Orthorhombic BaCaRu2O6 from first principles

This crystal was derived from CaRuO3 (Pnma) by replacing 50% of the Ca by Ba in an ordered pattern.

How was it computed?
The geometry is from PBEsol (VASP, 520 eV cutoff) under symmetry constraints. Values from the machine-learned potential SevenNet-0 follow a separate relaxation.

Computing times, on virtual CPUs of a shared AMD EPYC server
Method | k-points | One run
PBEsol (VASP) | 5×4×6 | not given
r2SCAN (VASP) | 5×4×6 | not given
MS-PBEl (VASP) | 5×4×6 | not given
SevenNet-0 | n/a | under 1 s on 1 CPU
PBEsol+DMFT (w2dynamics) | 6×6×4 | 16 min on 8 CPUs
One run is the wall time to compute the 20-atom cell from scratch, at fixed geometry with those k-points, plus any analysis of its bands, orbitals and charges, which differs between methods. DMFT's k-points and times are for primitive cells, which can have fewer atoms, and one run covers its bands and all the iterations of its loop.

The density of states is a broadened average over interpolated bands, and can be 20% or more from the value at the Fermi level itself. A review of the runs doubts the formation energy and density of states from PBEsol (VASP), r2SCAN (VASP) and MS-PBEl (VASP), as a missing or small moment may come from starting with too little spin, or none.

Where are the atoms?
The crystal is orthorhombic (Pmn21). Its primitive cell in POSCAR format:
BaCaRu2O6
1.0
5.5511 0 0
0 7.7814 0
0 0 5.5222
O Ba Ca Ru
12 2 2 4
Direct
0.4947 0.25 0.5909
0.5218 0.75 0.4533
0.0053 0.75 0.0909
0.9782 0.25 0.9533
0.2168 0.5418 0.7144
0.7564 0.4675 0.2561
0.2832 0.4582 0.2144
0.7436 0.5325 0.7561
0.7436 0.9675 0.7561
0.2832 0.0418 0.2144
0.7564 0.0325 0.2561
0.2168 0.9582 0.7144
0.0089 0.25 0.4998
0.4911 0.75 0.9998
0.9604 0.75 0.5161
0.5396 0.25 0.0161
0.0034 0.9998 0.9994
0.4966 0.0002 0.4994
0.4966 0.4998 0.4994
0.0034 0.5002 0.9994

What does the calculation predict?
Formation energy (eV/atom): PBEsol gives −1.872, SevenNet-0 gives −1.759
Volume per atom (Å³): PBEsol gives 11.93, SevenNet-0 gives 12.72
Bulk modulus (GPa): SevenNet-0 gives 148
Density of states within 0.4 eV of E_F (states/eV per atom): PBEsol gives 0.81

It has no band gap in PBEsol, and the states at the Fermi level are mainly Ru d and O p. Dynamical mean-field theory (PBEsol+DMFT in w2dynamics; U = 4.8 eV and J = 0.62 eV on Ru d; a static U of 8 eV on O p) describes the paramagnet at 600 K. Such results depend on U and J, and some true Mott insulators stay metals. The paramagnet is a metal whose quasiparticles are damped, so its mass enhancement is rough. It has a mass enhancement of 2.4 and unscreened d moments of up to 1.2 μB.

What is known of its stability?
At 0 K, SevenNet-0 finds no imaginary vibration in a supercell of 80 atoms.